Cd3Mg3S4Te2 (P3m1)

This crystal was modelled from Cd3Zn3S4Te2 (P3m1; itself made from ZnS by substitution) by replacing Zn by Mg.

We optimised the atoms and lattice with plane-wave r2SCAN in our DFT code, keeping the symmetry. For comparison we relaxed it with the hybrid HSE06 (our DFT code).

Computing times, on virtual CPUs of a shared AMD EPYC server
Method | k-points | One run
r2SCAN (our DFT code) | 7×7×1 | 46 s on 1 CPU
TASK (GPAW) | 7×7×1 | not given
HSE06 (our DFT code) | 4×4×1 | 50 s on 2 CPUs
HSE06 (VASP) | 4×4×1 | not given
One run is the wall time to compute the 12-atom cell from scratch, at fixed geometry with those k-points, plus any analysis of its bands, orbitals and charges, which differs between methods. Semilocal runs correct the energies, forces and stresses of HSE06 (our DFT code) and HSE06 (VASP) for a coarse k-mesh, and a single run's time leaves them out.

In a related crystal, the mean lattice thermal conductivity at 300 K still moved with a new fit of force constants to other supercells, with denser k-meshes, and a denser mesh of phonons. Spin-orbit coupling is left out of the properties listed below, though the crystal holds Te. The formation energy's elemental references include the S8 molecule. For the thermal conductivity, force constants were fitted to randomly displaced supercells, with k-meshes of their own, for the phonons' Boltzmann equation with three-phonon, four-phonon and isotope scattering. The crystal is perfect, ordered and at its 0 K volume, and conduction and scattering by electrons are left out. With r2SCAN or PBEsol, half of about 90 measured crystals came within a fifth and nine in ten within a factor of 2, not counting the softest and most anharmonic, for which no value is given. A random alloy can conduct several times less than an ordered one, and tens of times less if its masses differ widely. A learned potential lacks long-range dipole forces, and is typically 10 to 25% from DFT. The HSE06 k-mesh is coarse, which can put its gap about 0.1 eV off.

The crystal is trigonal (P3m1). Its primitive cell in extended XYZ format, in Å:
12
Lattice="4.2587 0 0 -2.1293 3.6881 0 0 0 20.8612" pbc="T T T"
S 0 2.459 19.9
S 2.129 1.229 9.364
S 2.129 1.229 16.569
S 0 2.459 6.247
Mg 2.129 1.229 6.928
Mg 2.129 1.229 14.13
Mg 0 2.459 3.805
Cd 0 2.459 17.359
Cd 0 0 10.171
Cd 0 0 20.697
Te 0 0 12.987
Te 0 0 2.655

At 0 K, r2SCAN finds no imaginary vibration at the zone centre.

Property | Method and value
Band gap (eV) | r2SCAN gives 1.10, HSE06 gives 1.52
Formation energy (eV/atom) | r2SCAN gives −1.028, HSE06 gives −0.989
Volume per atom (Å³) | r2SCAN gives 27.30, HSE06 gives 27.34
Mean lattice thermal conductivity at 300 K (W/(m K)) | r2SCAN gives 5.78

In r2SCAN the gap is direct; the valence edge is mainly Te p; the conduction edge is mainly Cd s and S s. PBEsol in our DFT code disagrees on the band gap, giving 0.53 eV. PBEsol+D3(BJ) in the program GPAW disagrees on the band gap, giving 0.54 eV. Local-orbital PBEsol in the program CP2K has no result, as it failed a test of convergence.